Relaxed structures: Mn3Ge

Films of Mn3Ge with (111) faces were cut to different thicknesses. Each has the bulk's composition, and bare surfaces. The in-plane lattice was held at the bulk's, and all atoms relaxed.

The (111) surface of Mn3Ge (Pm-3m), 4.1 Å film, spin-polarized, relaxed in PBEsol (Quantum ESPRESSO):
8
Lattice="5.0813 0 0 -2.5407 4.4005 0 0 0 15.0745" pbc="T T F"
Ge 2.541 1.467 6.263
Mn 0 1.433 6.65
Mn -1.3 3.684 6.65
Mn 1.3 3.684 6.65
Mn 1.241 0.716 8.424
Mn 3.84 0.716 8.424
Mn 2.541 2.968 8.424
Ge 0 2.934 8.811

The (111) surface of Mn3Ge (Pm-3m), 6.2 Å film, spin-polarized, relaxed in PBEsol (Quantum ESPRESSO):
12
Lattice="5.0813 0 0 -2.5407 4.4005 0 0 0 17.1489" pbc="T T F"
Ge 2.541 1.467 6.361
Mn 0 1.442 6.597
Mn -1.292 3.679 6.597
Mn 1.292 3.679 6.597
Mn 1.27 0.733 8.574
Mn 3.811 0.733 8.574
Ge 0 2.934 8.574
Mn 2.541 2.934 8.574
Mn 2.541 0.025 10.552
Mn 1.292 2.188 10.552
Mn 3.79 2.188 10.552
Ge 0 0 10.788

The (111) surface of Mn3Ge (Pm-3m), 8.3 Å film, spin-polarized, relaxed in PBEsol (Quantum ESPRESSO):
16
Lattice="5.0813 0 0 -2.5407 4.4005 0 0 0 19.2234" pbc="T T F"
Ge 2.541 1.467 6.342
Mn 0 1.467 6.592
Mn -1.27 3.667 6.592
Mn 1.27 3.667 6.592
Mn 1.295 0.748 8.562
Mn 3.786 0.748 8.562
Mn 2.541 2.905 8.562
Ge 0 2.934 8.655
Ge 0 0 10.568
Mn 2.541 0.029 10.661
Mn 1.295 2.186 10.661
Mn 3.786 2.186 10.661
Mn 0 1.466 12.631
Mn -1.271 3.667 12.631
Mn 1.271 3.667 12.631
Ge 2.541 1.467 12.881
